Crystal record: Ir8GeSi7 (Cm)

Ir8GeSi7 was built from Ni8GeSi7 (Cm; itself made from NiSi by substitution) by replacing Ni by Ir.

Method
We optimised the atoms and lattice with plane-wave PBEsol in VASP, keeping the symmetry. For comparison we relaxed it with the machine-learned potential MACE-MPA-0.

Computing times, on virtual CPUs of a shared Intel Xeon (Granite Rapids) server
Method | k-points | One run
PBEsol (VASP) | 6×6×6 | not given
r2SCAN (our DFT code) | 6×6×6 | 9.3 min on 1 CPU
MACE-MPA-0 | n/a | under 1 s on 1 CPU
One run is the wall time to compute the 16-atom cell from scratch, at fixed geometry with those k-points, plus any analysis of its bands, orbitals and charges, which differs between methods.

The density of states is a broadened average over interpolated bands, and can be 20% or more from the value at the Fermi level itself.

Structure
data_Ir8GeSi7
_symmetry_space_group_name_H-M 'Cm'
_symmetry_Int_Tables_number 8
_cell_length_a 12.443
_cell_length_b 6.614
_cell_length_c 5.532
_cell_angle_alpha 90
_cell_angle_beta 90.02
_cell_angle_gamma 90
loop_
_atom_site_label
_atom_site_fract_x
_atom_site_fract_y
_atom_site_fract_z
Si1 0.4084 0.2457 0.1836
Si2 0.349 0 0.8157
Si3 0.0921 0.2464 0.6822
Si4 0.1509 0 0.3177
Si5 0.6654 0 0.319
Ir1 0.482 0 0.4958
Ir2 0.2729 0.2319 0.5027
Ir3 0.5281 0 0.9959
Ir4 0.2247 0.2286 0.0064
Ir5 0.9746 0 0.4924
Ir6 0.0198 0 0.9962
Ge1 0.8338 0 0.8175

Properties
Property | Method and value
Formation energy (eV/atom) | PBEsol gives −0.684, MACE-MPA-0 gives −0.656
Volume per atom (Å³) | PBEsol gives 14.23, MACE-MPA-0 gives 14.62
Bulk modulus (GPa) | MACE-MPA-0 gives 193
Density of states within 0.4 eV of E_F (states/eV per atom) | PBEsol gives 0.45

It has no band gap in PBEsol, and the states at the Fermi level are mainly Ir d.

Stability
At 0 K, MACE-MPA-0 finds no imaginary vibration in a supercell of 32 atoms.